Crystal record: Rb2AgAuC4 (P-4m2)

This crystal was modelled from RbCuC2 (P42/mmc) by replacing Cu by Au, then making a 2 + 2 superlattice of Au and Ag (001) planes.

We optimised the atoms and lattice with plane-wave HSE06 in VASP, keeping the symmetry. We then ran G0W0@r2SCAN (VASP) on the result. For comparison we relaxed it with r2SCAN (VASP).

Computing times, on virtual CPUs of a shared AMD EPYC server
Method | k-points | One run
HSE06 (VASP) | 3×3×1 | 6.2 min on 8 CPUs
r2SCAN (VASP) | 5×5×2 | 4.2 min on 4 CPUs
G0W0@r2SCAN (VASP) | 2×2×1 | 30 min on 16 CPUs
evGW0@r2SCAN (VASP) | 2×2×1 | 27 min on 16 CPUs
One run is the wall time to compute the 16-atom cell from scratch, at fixed geometry with those k-points, plus any analysis of its bands, orbitals and charges, which differs between methods. Semilocal runs correct the energies, forces and stresses of HSE06 (VASP) for a coarse k-mesh, and a single run's time leaves them out.

The G0W0@r2SCAN gap is rough, as its basis and k-mesh aren't fully converged. The formation energy's elemental references include diamond-cubic C. The HSE06 k-mesh is coarse, which can put its gap about 0.05 eV off.

data_Rb2AgAuC4
_symmetry_space_group_name_H-M 'P-4m2'
_symmetry_Int_Tables_number 115
_cell_length_a 5.222
_cell_length_b 5.222
_cell_length_c 16.552
_cell_angle_alpha 90
_cell_angle_beta 90
_cell_angle_gamma 90
loop_
_atom_site_label
_atom_site_fract_x
_atom_site_fract_y
_atom_site_fract_z
C1 0.1181 0.5 0.1242
C2 0.5 0.1186 0.3744
Ag1 0.5 0.5 0.1243
Au1 0.5 0.5 0.3745
Rb1 0 0 0
Rb2 0 0 0.5
Rb3 0 0 0.2491

At 0 K, the machine-learned potential PET-OMAD-S finds a vibration that is very soft or unstable. In HSE06 it is unstable against its elements.

Property | HSE06 | G0W0@r2SCAN | r2SCAN
Band gap (eV) | 3.34 | 3.99 | 2.42
Formation energy (eV/atom) | 0.259 | n/a | 0.177
Volume per atom (Å³) | 28.21 | n/a | 26.81
Harmonic-mean electron mass (m_e) | 0.406 | n/a | 0.364

In HSE06 the gap is direct in this ordered cell. The self-consistent evGW0@r2SCAN in the program VASP gives a band gap of 4.17 eV. AK13 in the program VASP disagrees on the harmonic-mean electron mass, giving 0.534 m_e.